Na4GeCS6 (Cm)

Na4GeCS6 was derived from Ag2GeS3 (Cmc21) by replacing 50% of the Ge by C in an ordered pattern, then replacing Ag by Na.

Structure relaxed by PBE in our DFT code. Also run on that structure: the hybrid HSE06@PBE (GPAW). Relaxed separately: the machine-learned potential PET-MAD-S 1.6.

Computing times, on virtual CPUs of a shared Intel Xeon (Granite Rapids) server
Method | k-points | One run
PBE (our DFT code) | 4×4×4 | 98 s on 1 CPU
HSE06@PBE (GPAW) | 2×2×2 | not given
PET-MAD-S 1.6 | n/a | under 1 s on 1 CPU
One run is the wall time to compute the 12-atom cell from scratch, at fixed geometry with those k-points, plus any analysis of its bands, orbitals and charges, which differs between methods.

An atom moved by 1.2 Å as the cell relaxed, so its bonds may not be those that it was built with. The HSE06@PBE k-mesh misses a band edge, which was reached by a step of 0.15 eV along the PBE bands. The formation energy's elemental references include diamond-cubic C and the S8 molecule. In PBE, the conduction edge lies off the points of symmetry and was only roughly located, which at times puts the electron mass 10% or more off.

Monoclinic, Cm (No. 8), with a = 6.677 Å, b = 11.415 Å, c = 7.697 Å, β = 91.6°
S 2a (0.653, 0, 0.706), 2a (0.220, 0, 0.380), 4b (0.202, 0.3378, 0.323), 4b (0.315, 0.1331, 0.850)
C 2a (0.420, 0, 0.809)
Ge 2a (0.548, 0, 0.397)
Na 4b (0.019, 0.1878, 0.573), 4b (0.044, 0.1579, 0.125)

Property | PBE | HSE06@PBE | PET-MAD-S 1.6
Band gap (eV) | 1.27 | 2.35 | n/a
Formation energy (eV/atom) | −0.623 | n/a | −0.764
Volume per atom (Å³) | 24.43 | n/a | 22.92
Harmonic-mean electron mass (m_e) | 1.401 | n/a | n/a

In PBE the gap is indirect; the valence edge is mainly S p; the conduction edge is mainly S p and C p. Local-orbital RPBE in the program SIESTA disagrees on the volume per atom, giving 26.49 Å³.

At 0 K, PBE finds a vibration that is very soft or unstable, though PBE in the program VASP finds no imaginary vibration at the zone centre.